Relaxed structures: MnAl

Films of MnAl with (101) faces were cut to different thicknesses. Each has the bulk's composition, and bare surfaces. Indices refer to the conventional cell of the ordered crystal (I41/amd). On the cubic axes of the simpler crystal in which Al and Mn aren't told apart, (101) is of the type {210}. The in-plane lattice was held at the bulk's, and all atoms relaxed.

MnAl (I41/amd), spin-polarized, relaxed in PBEsol (VASP):
{"group": "I4_1/amd", "origin": 2, "cell": {"a": 3.607, "c": 8.084}, "sites": [["Al", "4a", 0, 0.25, 0.875], ["Mn", "4b", 0, 0.25, 0.375]]}

The (101) surface of MnAl (I41/amd), 6.6 Å film, spin-polarized, relaxed in PBEsol (VASP):
8
Lattice="3.607 0 0 -1.8035 4.426 0 0 0 18.7642" pbc="T T F"
Mn 1.803 3.184 6.563
Al 0 1.426 7.284
Al 0 4.021 8.158
Mn 1.803 2.191 9.03
Mn 0 0.372 9.735
Al 0 2.969 10.606
Al 1.803 1.138 11.48
Mn 1.803 3.806 12.201

The (101) surface of MnAl (I41/amd), 9.9 Å film, spin-polarized, relaxed in PBEsol (VASP):
12
Lattice="3.607 0 0 -1.8035 4.426 0 0 0 22.0581" pbc="T T F"
Mn 1.803 3.201 6.569
Al 0 1.43 7.291
Al 0 4.022 8.186
Mn 1.803 2.193 8.999
Mn 0 0.358 9.785
Al 0 2.942 10.627
Al 1.803 1.092 11.431
Mn 1.803 3.676 12.273
Mn 0 1.841 13.059
Al 1.803 0.012 13.872
Al 1.803 2.604 14.767
Mn 0 0.833 15.489

The (101) surface of MnAl (I41/amd), 13.2 Å film, spin-polarized, relaxed in PBEsol (VASP):
16
Lattice="3.607 0 0 -1.8035 4.426 0 0 0 25.3519" pbc="T T F"
Mn 1.803 3.19 6.572
Al 0 1.425 7.296
Al 0 4.018 8.187
Mn 1.803 2.189 9.005
Mn 0 0.355 9.789
Al 0 2.934 10.632
Al 1.803 1.084 11.446
Mn 1.803 3.673 12.265
Mn 0 1.83 13.087
Al 0 4.419 13.906
Al 1.803 2.57 14.72
Mn 0 0.723 15.563
Mn 0 3.314 16.347
Al 1.803 1.486 17.165
Al 1.803 4.078 18.056
Mn 0 2.313 18.78
